Relaxed structures: AlBNAs

Films of AlBNAs with (010) faces were cut to different thicknesses. Each has the bulk's composition, and bare surfaces. Indices refer to the conventional cell of the ordered crystal (Cm). The in-plane lattice was held at the bulk's, and all atoms relaxed.

The (010) surface of AlBNAs (Cm), 3.9 Å film, relaxed in PBEsol (VASP):
12
Lattice="9.2723 0.2294 0 -1.2746 5.5036 0 0 0 15.632" pbc="T T F"
Al 8.161 2.316 6.438
N 8.64 0.617 6.465
As 5.504 1.667 6.518
B 4.315 3.192 6.914
B 8.832 0.356 7.816
As -0.192 3.962 7.816
N 3.641 3.997 7.816
Al 2.354 5.487 7.816
B 4.315 3.192 8.718
As 5.504 1.667 9.114
N 8.64 0.617 9.167
Al 8.161 2.316 9.194

The (010) surface of AlBNAs (Cm), 5.3 Å film, relaxed in PBEsol (VASP):
16
Lattice="9.2723 0.2294 0 -1.2746 5.5036 0 0 0 16.948" pbc="T T F"
As 6.634 1.379 5.745
B 5.425 2.826 6.04
N 4.511 3.689 6.476
Al 3.58 5.373 6.843
B 3.446 3.115 7.394
N 2.399 4.04 7.497
Al 6.514 2.059 8.225
As 7.95 4.371 8.373
As 3.951 1.504 8.575
Al 1.241 4.696 8.723
N 7.672 1.403 9.451
B 8.72 0.478 9.554
Al -0.419 2.507 10.105
N 0.512 0.822 10.472
B 0.152 5.463 10.908
As 1.361 4.016 11.203

The (010) surface of AlBNAs (Cm), 6.6 Å film, relaxed in PBEsol (VASP):
20
Lattice="9.2723 0.2294 0 -1.2746 5.5036 0 0 0 18.264" pbc="T T F"
As 4.634 1.245 5.796
N 8.385 0.659 6.733
Al 6.797 1.357 6.989
B 4.272 2.711 7.002
B -0.069 0.416 7.838
N 3.959 3.724 7.844
As 0.364 4.598 7.847
Al 2.751 5.313 7.861
N -0.096 1.054 9.132
As 6.36 2.482 9.132
Al -0.521 2.794 9.132
B 4.59 3.441 9.132
B -0.069 0.416 10.426
N 3.959 3.724 10.42
As 0.364 4.598 10.417
Al 2.751 5.313 10.403
Al 6.797 1.357 11.275
B 4.272 2.711 11.262
N 8.385 0.659 11.531
As 4.634 1.245 12.468
